Relaxed structures: Ag9Cu3Sn4

One point defect at a time was put into Ag9Cu3Sn4: Ag vacancy (site 2 of 9); H interstitial. The perfect cell has 32 atoms. Its lattice was held, and the atoms relaxed.

Ag9Cu3Sn4 (Pm), relaxed in r2SCAN:
{"group": "Pm", "cell": {"a": 5.985, "b": 4.659, "c": 10.157, "beta": 90.47}, "sites": [["Ag", "1a", 0.0034, 0, 0.84], ["Ag", "1a", 0.2354, 0, 0.5698], ["Ag", "1a", 0.7466, 0, 0.5763], ["Ag", "1a", 0.7651, 0, 0.0915], ["Ag", "1b", 0.249, 0.5, 0.927], ["Ag", "1b", 0.4918, 0.5, 0.6546], ["Ag", "1b", 0.5035, 0.5, 0.1639], ["Ag", "1b", 0.7511, 0.5, 0.9177], ["Ag", "1b", 0.7577, 0.5, 0.4107], ["Cu", "1a", 0.0188, 0, 0.3288], ["Cu", "1a", 0.2465, 0, 0.0878], ["Cu", "1b", 0.2341, 0.5, 0.4168], ["Sn", "1a", 0.4796, 0, 0.3337], ["Sn", "1a", 0.4947, 0, 0.8432], ["Sn", "1b", 0.001, 0.5, 0.6623], ["Sn", "1b", 0.0216, 0.5, 0.1761]]}

Ag9Cu3Sn4 (Pm), relaxed in PBEsol:
{"group": "Pm", "cell": {"a": 5.897, "b": 4.623, "c": 10.065, "beta": 90.68}, "sites": [["Ag", "1a", 0.25, 0, 0.9264], ["Ag", "1a", 0.4939, 0, 0.6553], ["Ag", "1a", 0.5031, 0, 0.1638], ["Ag", "1a", 0.7509, 0, 0.9184], ["Ag", "1a", 0.7565, 0, 0.4111], ["Ag", "1b", 0.0031, 0.5, 0.84], ["Ag", "1b", 0.2383, 0.5, 0.5702], ["Ag", "1b", 0.748, 0.5, 0.5763], ["Ag", "1b", 0.7646, 0.5, 0.091], ["Cu", "1a", 0.2382, 0, 0.4173], ["Cu", "1b", 0.0091, 0.5, 0.3328], ["Cu", "1b", 0.247, 0.5, 0.086], ["Sn", "1a", 0.0017, 0, 0.6635], ["Sn", "1a", 0.0196, 0, 0.1759], ["Sn", "1b", 0.4801, 0.5, 0.3322], ["Sn", "1b", 0.4958, 0.5, 0.8397]]}

Ag9Cu3Sn4 (Pm), relaxed in r2SCAN+D3(BJ)-ATM:
{"group": "Pm", "cell": {"a": 5.952, "b": 4.64, "c": 10.109, "beta": 90.49}, "sites": [["Ag", "1a", 0.2491, 0, 0.9266], ["Ag", "1a", 0.4924, 0, 0.6552], ["Ag", "1a", 0.5032, 0, 0.1639], ["Ag", "1a", 0.7512, 0, 0.9177], ["Ag", "1a", 0.7575, 0, 0.4107], ["Ag", "1b", 0.0032, 0.5, 0.8397], ["Ag", "1b", 0.2362, 0.5, 0.5701], ["Ag", "1b", 0.7468, 0.5, 0.5765], ["Ag", "1b", 0.7647, 0.5, 0.0915], ["Cu", "1a", 0.2359, 0, 0.4167], ["Cu", "1b", 0.0162, 0.5, 0.3295], ["Cu", "1b", 0.2467, 0.5, 0.0875], ["Sn", "1a", 0.0014, 0, 0.6623], ["Sn", "1a", 0.0212, 0, 0.176], ["Sn", "1b", 0.4795, 0.5, 0.3335], ["Sn", "1b", 0.4948, 0.5, 0.8426]]}

A neutral Ag vacancy (site 2 of 9) in Ag9Cu3Sn4 (Pm), 32-atom cell, relaxed in r2SCAN:
31
Lattice="5.9854 -4.6594 0.0244 -5.9854 -4.6594 -0.0244 -0.0426 -4.6594 -10.1569" pbc="T T T"
Cu -1.517 -11.646 -9.255
Cu -1.517 -6.992 -9.255
Ag 1.355 -11.621 -9.212
Ag 1.355 -7.016 -9.212
Ag -3.019 -9.319 -8.468
Ag 2.948 -9.319 -8.499
Sn -0.155 -4.659 -8.404
Sn -0.11 -9.319 -8.14
Cu -0.206 -11.704 -6.829
Sn -2.966 -6.91 -6.768
Cu -0.206 -6.934 -6.829
Sn 3.02 -7.068 -6.743
Ag 1.424 -4.659 -5.974
Cu -1.574 -9.319 -5.919
Cu -1.392 -4.659 -5.946
Ag -4.506 -6.959 -4.382
Ag -1.445 -6.988 -4.381
Ag 1.479 -7.019 -4.358
Ag 4.541 -6.99 -4.356
Sn 0.013 -9.319 -3.552
Ag -2.991 -4.659 -3.591
Ag 3.014 -4.659 -3.475
Sn -0.04 -4.659 -3.418
Sn -2.927 -6.955 -1.599
Ag 0.01 -6.999 -1.645
Sn 3.059 -7.023 -1.574
Ag 0.01 -2.32 -1.645
Ag 1.532 -4.659 -0.858
Ag -4.463 -4.659 -0.849
Ag 4.53 -4.659 -0.785
Ag -1.375 -4.659 -0.622

A neutral Ag vacancy (site 2 of 9) in Ag9Cu3Sn4 (Pm), 32-atom cell, relaxed in PBEsol:
31
Lattice="5.8971 -4.6233 0.0349 -5.8971 -4.6233 -0.0349 -0.0602 -4.6233 -10.0653" pbc="T T T"
Cu -1.506 -11.554 -9.185
Cu -1.506 -6.939 -9.185
Ag 1.328 -11.537 -9.137
Ag 1.328 -6.957 -9.137
Ag -2.985 -9.247 -8.39
Ag 2.9 -9.247 -8.421
Sn -0.15 -4.623 -8.335
Sn -0.104 -9.247 -8.069
Cu -0.157 -11.611 -6.73
Sn 2.945 -7.021 -6.686
Cu -0.157 -6.882 -6.73
Sn -2.952 -6.849 -6.721
Cu -1.591 -9.247 -5.869
Cu -1.402 -4.623 -5.895
Ag 1.391 -4.623 -5.911
Ag 1.443 -6.962 -4.306
Ag -4.455 -6.908 -4.341
Ag -1.446 -6.934 -4.345
Ag 4.451 -6.935 -4.31
Ag -2.961 -4.623 -3.558
Sn 0.003 -9.247 -3.516
Sn -0.05 -4.623 -3.369
Ag 2.95 -4.623 -3.429
Sn 3.004 -6.964 -1.595
Sn -2.893 -6.906 -1.63
Ag 0.008 -6.945 -1.627
Ag 0.008 -2.301 -1.627
Ag -4.389 -4.623 -0.848
Ag 1.499 -4.623 -0.825
Ag 4.455 -4.623 -0.775
Ag -1.376 -4.623 -0.631

A neutral Ag vacancy (site 2 of 9) in Ag9Cu3Sn4 (Pm), 32-atom cell, relaxed in r2SCAN+D3(BJ)-ATM:
31
Lattice="5.9522 -4.6402 0.0252 -5.9522 -4.6402 -0.0252 -0.0439 -4.6402 -10.1086" pbc="T T T"
Cu -1.509 -11.597 -9.213
Ag 1.35 -11.578 -9.17
Cu -1.509 -6.964 -9.213
Ag 1.35 -6.983 -9.17
Ag 2.93 -9.28 -8.453
Ag -2.999 -9.28 -8.426
Sn -0.154 -4.64 -8.364
Sn -0.102 -9.28 -8.106
Cu -0.187 -11.648 -6.786
Cu -0.187 -6.913 -6.786
Sn 2.999 -7.041 -6.711
Sn -2.953 -6.88 -6.736
Cu -1.563 -9.28 -5.893
Cu -1.398 -4.64 -5.921
Ag 1.414 -4.64 -5.946
Ag -1.443 -6.959 -4.357
Ag -4.484 -6.928 -4.361
Ag 1.468 -6.992 -4.336
Ag 4.509 -6.961 -4.331
Ag -2.978 -4.64 -3.57
Sn 0.01 -9.28 -3.539
Ag 2.992 -4.64 -3.453
Sn -0.041 -4.64 -3.4
Ag 0.01 -6.971 -1.64
Sn 3.039 -6.992 -1.573
Sn -2.913 -6.929 -1.599
Ag 0.01 -2.31 -1.64
Ag -4.437 -4.64 -0.847
Ag 1.518 -4.64 -0.847
Ag 4.502 -4.64 -0.78
Ag -1.375 -4.64 -0.629

A neutral H interstitial in Ag9Cu3Sn4 (Pm), 32-atom cell, relaxed in r2SCAN:
33
Lattice="5.9854 -4.6594 0.0244 -5.9854 -4.6594 -0.0244 -0.0426 -4.6594 -10.1569" pbc="T T T"
Cu -1.565 -11.601 -9.261
Cu -1.571 -6.942 -9.317
Ag 1.349 -6.938 -9.272
Ag 1.328 -11.622 -9.179
Ag -3.045 -9.279 -8.488
Sn -0.168 -9.25 -8.464
Ag 2.887 -9.307 -8.502
Sn -0.193 -4.661 -8.37
Cu -0.312 -11.694 -6.906
Cu -0.125 -6.98 -6.816
Sn 2.923 -6.984 -6.796
Sn -2.895 -6.941 -6.774
Ag 1.435 -9.298 -5.966
Cu -1.508 -9.227 -5.983
Ag 1.427 -4.591 -5.972
Cu -1.46 -4.64 -5.931
H -0.43 -10.488 -5.788
Ag -1.418 -6.971 -4.371
Ag -4.474 -6.965 -4.261
Ag 1.485 -6.952 -4.282
Ag 4.472 -6.976 -4.339
Ag -2.985 -4.646 -3.508
Sn -0.044 -4.618 -3.461
Ag 3.034 -4.625 -3.485
Sn -0.022 -9.26 -3.353
Sn -2.981 -6.943 -1.592
Ag -0.051 -6.924 -1.586
Sn 2.969 -6.938 -1.589
Ag -0.062 -2.286 -1.649
Ag 1.464 -4.611 -0.86
Ag -4.523 -4.602 -0.815
Ag -1.547 -4.6 -0.787
Ag 4.469 -4.609 -0.71

A neutral H interstitial in Ag9Cu3Sn4 (Pm), 32-atom cell, relaxed in PBEsol:
33
Lattice="5.8971 -4.6233 0.0349 -5.8971 -4.6233 -0.0349 -0.0602 -4.6233 -10.0653" pbc="T T T"
Cu -1.577 -6.891 -9.254
Cu -1.536 -11.517 -9.176
Ag 1.314 -6.89 -9.181
Ag 1.304 -11.528 -9.115
Ag -3.021 -9.213 -8.424
Sn -0.181 -9.182 -8.377
Ag 2.835 -9.221 -8.417
Sn -0.194 -4.63 -8.3
Cu -0.186 -11.616 -6.78
Sn -2.887 -6.884 -6.746
Cu -0.106 -6.92 -6.715
Sn 2.914 -6.925 -6.734
Cu -1.546 -9.162 -5.919
Ag 1.389 -9.218 -5.919
Cu -1.473 -4.601 -5.879
Ag 1.393 -4.576 -5.915
H -0.373 -10.362 -5.699
Ag -4.439 -6.912 -4.255
Ag -1.444 -6.913 -4.332
Ag 1.434 -6.903 -4.254
Ag 4.4 -6.916 -4.291
Ag -2.969 -4.603 -3.488
Sn -0.059 -4.589 -3.411
Ag 2.957 -4.594 -3.445
Sn -0.042 -9.184 -3.313
Sn -2.953 -6.891 -1.627
Ag -0.057 -6.873 -1.569
Sn 2.915 -6.89 -1.607
Ag -0.064 -2.27 -1.63
Ag -4.459 -4.573 -0.816
Ag -1.531 -4.572 -0.786
Ag 1.441 -4.577 -0.839
Ag 4.389 -4.573 -0.704

A neutral H interstitial in Ag9Cu3Sn4 (Pm), 32-atom cell, relaxed in r2SCAN+D3(BJ)-ATM:
33
Lattice="5.9522 -4.6402 0.0252 -5.9522 -4.6402 -0.0252 -0.0439 -4.6402 -10.1086" pbc="T T T"
Cu -1.564 -6.915 -9.273
Cu -1.552 -11.555 -9.213
Ag 1.343 -6.911 -9.224
Ag 1.324 -11.572 -9.14
Ag 2.874 -9.265 -8.459
Ag -3.029 -9.243 -8.449
Sn -0.168 -9.213 -8.423
Sn -0.19 -4.642 -8.333
Cu -0.272 -11.648 -6.856
Sn 2.922 -6.953 -6.76
Cu -0.118 -6.949 -6.778
Sn -2.886 -6.913 -6.748
Cu -1.515 -9.194 -5.953
Ag 1.424 -9.256 -5.942
Cu -1.464 -4.617 -5.904
Ag 1.415 -4.578 -5.945
H -0.409 -10.429 -5.758
Ag -1.423 -6.941 -4.349
Ag 1.468 -6.924 -4.264
Ag 4.445 -6.946 -4.311
Ag -4.459 -6.936 -4.249
Ag -2.978 -4.626 -3.489
Ag 3.008 -4.607 -3.464
Sn -0.049 -4.601 -3.443
Sn -0.028 -9.222 -3.337
Sn -2.967 -6.916 -1.593
Ag -0.052 -6.897 -1.582
Sn 2.951 -6.912 -1.586
Ag -0.061 -2.278 -1.642
Ag 1.456 -4.593 -0.855
Ag -4.499 -4.585 -0.814
Ag -1.539 -4.584 -0.786
Ag 4.442 -4.591 -0.71
